Computed properties of Zr3Co2Cu3 (P-62m)

This crystal was modelled from Ti3Co2Cu3 (P-62m) by replacing Ti by Zr.

We optimised the atoms and lattice with plane-wave r2SCAN in VASP, keeping the symmetry. For comparison we relaxed it with PBEsol (GPAW) and the machine-learned potential MACE-MPA-0.

Computing times, on virtual CPUs of a shared Intel Xeon server
Method | k-points | One run
r2SCAN (VASP) | 7×7×14 | not given
r2SCAN (GPAW) | 7×7×14 | 2.8 min on 8 CPUs
PBEsol (GPAW) | 7×7×14 | 1.9 min on 4 CPUs
MS1 (VASP) | 7×7×14 | not given
MACE-MPA-0 | n/a | under 1 s on 1 CPU
One run is the wall time to compute the 8-atom cell from scratch, at fixed geometry with those k-points, plus any analysis of its bands, orbitals and charges, which differs between methods.

The properties listed below are for a state with no moment on Co. The density of states is a broadened average over interpolated bands, and can be 20% or more from the value at the Fermi level itself.

The crystal is hexagonal (P-62m). Its primitive cell in POSCAR format:
Zr3Co2Cu3
1.0
6.6467 0 0
-3.3233 5.7562 0
0 0 3.2615
Zr Co Cu
3 2 3
Direct
0 0.5889 0
0.5889 0 0
0.4111 0.4111 0
0.6667 0.3333 0.5
0.3333 0.6667 0.5
0 0.2242 0.5
0.2242 0 0.5
0.7758 0.7758 0.5

Method | Formation energy (eV/atom) | Volume per atom (Å³) | Bulk modulus (GPa) | Density of states at E_F (states/eV per atom)
r2SCAN | −0.151 | 15.60 | n/a | 0.87
PBEsol | −0.228 | 15.24 | n/a | 0.96
MACE-MPA-0 | −0.223 | 15.98 | 134 | n/a

It has no band gap in r2SCAN, and the states at the Fermi level are mainly Co d and Zr d. The force field EAM has no result, as it relaxes the crystal to another structure.

At 0 K, MACE-MPA-0 finds no imaginary vibration in a supercell of 16 atoms.